Relaxed structures: TaMnPb2Si2

In TaMnPb2Si2, every Mn atom was replaced by Fe or Re. Each began in the structure of TaMnPb2Si2, and the atoms and the lattice relaxed within its symmetry.

TaMnPb2Si2 (C2/m), spin-polarized, unstable to distortion according to a learned potential, relaxed in PBEsol (VASP):
{"group": "C2/m", "cell": {"a": 8.884, "b": 3.548, "c": 7.671, "beta": 107.53}, "sites": [["Mn", "2a", 0, 0, 0], ["Pb", "4i", 0.1567, 0.5, 0.8236], ["Si", "4i", 0.1803, 0.5, 0.3915], ["Ta", "2c", 0, 0, 0.5]]}

TaFePb2Si2 (C2/m), spin-polarized, unstable to distortion according to a learned potential, relaxed in PBEsol (VASP):
{"group": "C2/m", "cell": {"a": 8.888, "b": 3.54, "c": 7.338, "beta": 107.3}, "sites": [["Fe", "2a", 0, 0, 0], ["Pb", "4i", 0.1535, 0.5, 0.8327], ["Si", "4i", 0.1794, 0.5, 0.3829], ["Ta", "2c", 0, 0, 0.5]]}
